Crystal record: CrPt5 (Pm)

This crystal was derived from CrAu5 (Amm2) by replacing Au by Pt.

How was it computed?
Our DFT code relaxed the cell in PBEsol, with our DFT code's soft PAW datasets, plane waves to 420 eV, Gaussian smearing of 0.1 eV. That geometry also served for r2SCAN (VASP). A copy was also relaxed with the hybrid HSE06 (our DFT code).

Computing times, on virtual CPUs of a shared AMD EPYC server
Method | k-points | One run
PBEsol (our DFT code) | 7×7×4 | 1.9 min on 2 CPUs
r2SCAN (VASP) | 7×7×4 | not given
HSEsol (our DFT code) | 7×7×4 | 3.6 min on 16 CPUs
HSE06 (our DFT code) | 7×7×4 | 2.2 min on 16 CPUs
PBEsol+DMFT (w2dynamics) | 14×8×14 | not given
One run is the wall time to compute the 12-atom cell from scratch, at fixed geometry with those k-points, plus any analysis of its bands, orbitals and charges, which differs between methods. DMFT's k-points and times are for primitive cells, which can have fewer atoms, and one run covers its bands and all the iterations of its loop.

To within 0.02 Å, the relaxed crystal has the higher symmetry Amm2. In a test of crystals so near a higher symmetry, about one in twenty had stopped over 1 meV per atom short of its minimum. HSE06 tends to make a metal's bands too wide and its moments too large, so a GGA is often nearer to measurement. The density of states is a broadened average over interpolated bands, and can be 20% or more from the value at the Fermi level itself. Bulk CrPt5 was computed with one antiparallel order, which can lower its symmetry. At its relaxed geometry under PBEsol, the parallel order ends about 165 meV per magnetic atom higher, and no other order was tried. A review of the runs doubts the density of states, formation energy and volume per atom from HSE06 (our DFT code), as this method may have relaxed the cell to another structure than the given one.

Where are the atoms?
{"space_group": "Pm (No. 6)", "abc_angstrom": [2.736, 4.558, 7.199], "angles": [90, 100.95, 90], "sites": [["Cr", "1a", 0.0032, 0, 0.0034], ["Pt", "1a", 0.6598, 0, 0.3219], ["Pt", "1a", 0.3418, 0, 0.6818], ["Pt", "1b", 0.7795, 0.5, 0.5598], ["Pt", "1b", 0.4478, 0.5, 0.8968], ["Pt", "1b", 0.1129, 0.5, 0.2262]]}

What does the calculation predict?
Property | PBEsol | HSE06 | r2SCAN
Formation energy (eV/atom) | −0.080 | −0.214 | n/a
Volume per atom (Å³) | 14.69 | 15.21 | n/a
Density of states within 0.4 eV of E_F (states/eV per atom) | 1.26 | 0.61 | 1.14

It has no band gap in PBEsol, and the states at the Fermi level are mainly Pt d and Cr d. It has none in HSEsol or HSE06 either. The machine-learned potential SevenNet-l3i5 has no result, as its cell changes shape by over a third as it relaxes. Dynamical mean-field theory (PBEsol+DMFT in w2dynamics; U = 4.5 eV and J = 0.7 eV on Cr d) describes the paramagnet at 600 K. Such results depend on U and J. The paramagnet is a bad metal, in which d electrons of Cr scatter too strongly to form quasiparticles, so it has no mass enhancement. It has unscreened d moments of up to 3.3 μB.